Relaxed structures: InGa3As4

One point defect at a time was put into InGa3As4: As-on-Ga antisite (site 1 of 2); As-on-In antisite; Cu interstitial. The perfect cell has 32 atoms. Its lattice was held, and the atoms relaxed.

InGa3As4 (Pmm2), relaxed in r2SCAN+D4:
{"group": "Pmm2", "cell": {"a": 4.063, "b": 8.148, "c": 5.752}, "sites": [["As", "1a", 0, 0, 0.7802], ["As", "1b", 0, 0.5, 0.7415], ["As", "2h", 0.5, 0.2629, 0.2403], ["Ga", "1d", 0.5, 0.5, 0.4983], ["Ga", "2g", 0, 0.2582, 0.9997], ["In", "1c", 0.5, 0, 0.5]]}

A neutral As-on-Ga antisite (site 1 of 2) in InGa3As4 (Pmm2), 32-atom cell, relaxed in r2SCAN:
32
Lattice="-8.1603 0 -5.7745 8.1603 0 -5.7745 0 -8.1797 -5.7745" pbc="T T T"
In -2.044 -8.153 -14.451
In 2.044 -8.153 -14.451
As -2.049 -6.03 -12.92
As 2.049 -6.03 -12.92
Ga -4.086 -6.072 -11.546
Ga 4.086 -6.072 -11.546
Ga 0 -6.003 -11.549
Ga 0 -2.112 -11.55
As 0 -0.021 -10.279
As 0 -8.058 -10.233
As -4.083 -4.098 -10.065
As 4.083 -4.098 -10.065
As 0 -4.058 -10.044
In -2.058 -8.172 -8.655
In 2.058 -8.172 -8.655
Ga -2.052 -4.105 -8.663
Ga 2.052 -4.105 -8.663
Ga -6.104 -4.107 -8.637
Ga 6.104 -4.107 -8.637
As -2.042 -6.028 -7.156
As 2.042 -6.028 -7.156
As -6.141 -2.152 -7.172
As 6.141 -2.152 -7.172
As -2.151 -2.142 -7.225
As 2.151 -2.142 -7.225
Ga 0 -6.11 -5.779
Ga -4.124 -2.114 -5.769
As 0 -2.111 -5.766
Ga 4.124 -2.114 -5.769
As -4.081 0 -4.512
As 4.081 0 -4.512
As 0 -4.231 -4.206

A neutral As-on-Ga antisite (site 1 of 2) in InGa3As4 (Pmm2), 32-atom cell, relaxed in PBEsol:
32
Lattice="-8.1483 0 -5.7566 8.1483 0 -5.7566 0 -8.1656 -5.7566" pbc="T T T"
In -2.038 -8.141 -14.402
In 2.038 -8.141 -14.402
As -2.045 -6.019 -12.884
As 2.045 -6.019 -12.884
Ga -4.079 -6.062 -11.511
Ga 4.079 -6.062 -11.511
Ga 0 -5.995 -11.518
Ga 0 -2.109 -11.514
As 0 -8.054 -10.206
As 0 -0.02 -10.245
As -4.075 -4.091 -10.033
As 0 -4.054 -10.014
As 4.075 -4.091 -10.033
In -2.054 -8.159 -8.628
In 2.054 -8.159 -8.628
Ga -6.093 -4.095 -8.614
Ga -2.047 -4.099 -8.637
Ga 2.047 -4.099 -8.637
Ga 6.093 -4.095 -8.614
As -2.141 -2.139 -7.195
As 2.141 -2.139 -7.195
As -2.039 -6.021 -7.135
As 2.039 -6.021 -7.135
As -6.13 -2.146 -7.15
As 6.13 -2.146 -7.15
Ga 0 -6.099 -5.764
Ga -4.118 -2.11 -5.747
As 0 -2.109 -5.748
Ga 4.118 -2.11 -5.747
As -4.076 0 -4.494
As 4.076 0 -4.494
As 0 -4.212 -4.202

A neutral As-on-In antisite in InGa3As4 (Pmm2), 32-atom cell, relaxed in r2SCAN:
{"group": "Fmm2", "cell": {"a": 16.321, "b": 16.359, "c": 11.549}, "sites": [["As", "4a", 0, 0, 0.3735], ["As", "8c", 0, 0.1314, 0.0035], ["As", "8c", 0, 0.1333, 0.5061], ["As", "8d", 0.1216, 0, 0.234], ["As", "8d", 0.1263, 0, 0.7353], ["As", "16e", 0.1252, 0.25, 0.2547], ["As", "16e", 0.2499, 0.1312, 0.0055], ["Ga", "8b", 0.25, 0.25, 0.3768], ["Ga", "8c", 0, 0.25, 0.8754], ["Ga", "16e", 0.1241, 0.13, 0.1245], ["Ga", "16e", 0.1251, 0.1292, 0.6254], ["In", "4a", 0, 0, 0.8739], ["In", "8d", 0.2477, 0, 0.3751]]}

A neutral As-on-In antisite in InGa3As4 (Pmm2), 32-atom cell, relaxed in PBEsol:
{"group": "Fmm2", "cell": {"a": 16.297, "b": 16.331, "c": 11.513}, "sites": [["As", "4a", 0, 0, 0.1244], ["As", "8c", 0, 0.1316, 0.7534], ["As", "8c", 0, 0.1324, 0.2556], ["As", "8d", 0.1213, 0, 0.9844], ["As", "8d", 0.1263, 0, 0.4858], ["As", "16e", 0.1253, 0.2499, 0.5045], ["As", "16e", 0.2498, 0.131, 0.7555], ["Ga", "8b", 0.25, 0.25, 0.1267], ["Ga", "8c", 0, 0.2497, 0.1249], ["Ga", "16e", 0.124, 0.13, 0.8745], ["Ga", "16e", 0.1252, 0.129, 0.3753], ["In", "4a", 0, 0, 0.6244], ["In", "8d", 0.2475, 0, 0.1251]]}

A neutral Cu interstitial in InGa3As4 (Pmm2), 32-atom cell, relaxed in r2SCAN:
33
Lattice="-8.1603 0 -5.7745 8.1603 0 -5.7745 0 -8.1797 -5.7745" pbc="T T T"
As -2.054 -6.022 -13.021
As 2.04 -5.999 -13.019
Ga -4.083 -6.064 -11.632
Ga -0.028 -6.035 -11.63
Ga 4.108 -6.035 -11.63
Ga 0.003 -2.115 -11.632
As -0.017 0 -10.377
As -4.072 -4.104 -10.134
As -0.008 -4.076 -10.135
As 4.088 -4.076 -10.134
Ga -6.12 -4.06 -8.771
Ga 2.04 -4.12 -8.771
In 2.04 0 -8.803
Ga -2.04 -4.09 -8.734
Ga 6.12 -4.09 -8.734
In -2.01 0 -8.71
As -2.026 -6.022 -7.247
As 2.04 -6.015 -7.236
As -6.12 -2.164 -7.236
As -2.054 -2.158 -7.247
As 2.04 -2.181 -7.244
As 6.135 -2.158 -7.247
Cu 2.04 0 -6
Ga 0.003 -6.064 -5.857
Ga -4.083 -2.116 -5.857
Ga -0.028 -2.145 -5.855
Ga 4.108 -2.145 -5.855
As -4.063 0 -4.603
As -0.019 0 -4.582
As 4.099 0 -4.582
As -0.008 -4.104 -4.36
In -2.071 0 -2.936
In 2.04 0 -2.926

A neutral Cu interstitial in InGa3As4 (Pmm2), 32-atom cell, relaxed in PBEsol:
33
Lattice="-8.1483 0 -5.7566 8.1483 0 -5.7566 0 -8.1656 -5.7566" pbc="T T T"
As -2.05 -6.011 -12.98
As 2.037 -5.989 -12.98
Ga -4.078 -6.055 -11.597
Ga -0.023 -6.029 -11.595
Ga 4.097 -6.029 -11.595
Ga 0.005 -2.111 -11.597
As -0.016 0 -10.342
As -4.066 -4.096 -10.106
As -0.008 -4.07 -10.107
As 4.082 -4.07 -10.106
In 2.037 0 -8.767
Ga -6.111 -4.051 -8.749
Ga -2.037 -4.083 -8.712
Ga 2.037 -4.115 -8.749
Ga 6.111 -4.083 -8.712
In -1.999 0 -8.676
As -2.023 -6.011 -7.223
As 2.037 -6.009 -7.218
As -6.111 -2.157 -7.218
As -2.05 -2.155 -7.224
As 2.037 -2.176 -7.224
As 6.125 -2.155 -7.223
Cu 2.036 0 -5.958
Ga 0.005 -6.055 -5.84
Ga -4.078 -2.111 -5.84
Ga -0.023 -2.136 -5.838
Ga 4.097 -2.136 -5.838
As -4.058 0 -4.586
As -0.03 0 -4.565
As 4.103 0 -4.566
As -0.008 -4.095 -4.35
In -2.076 0 -2.918
In 2.037 0 -2.929

A neutral Cu interstitial in InGa3As4 (Pmm2), 32-atom cell, relaxed in r2SCAN+D4:
{"group": "Fmm2", "cell": {"a": 16.253, "b": 16.296, "c": 11.505}, "sites": [["As", "8c", 0, 0.1323, 0.9984], ["As", "8c", 0, 0.1335, 0.4975], ["As", "8d", 0.1261, 0, 0.2263], ["As", "8d", 0.1265, 0, 0.7284], ["As", "16e", 0.1255, 0.2492, 0.2474], ["As", "16e", 0.2491, 0.132, 0.9975], ["Cu", "4a", 0, 0, 0.6059], ["Ga", "8b", 0.25, 0.25, 0.3685], ["Ga", "8c", 0, 0.2481, 0.8653], ["Ga", "16e", 0.1248, 0.1294, 0.1178], ["Ga", "16e", 0.1266, 0.1311, 0.618], ["In", "4a", 0, 0, 0.3628], ["In", "4a", 0, 0, 0.8716], ["In", "8d", 0.2479, 0, 0.3711]]}
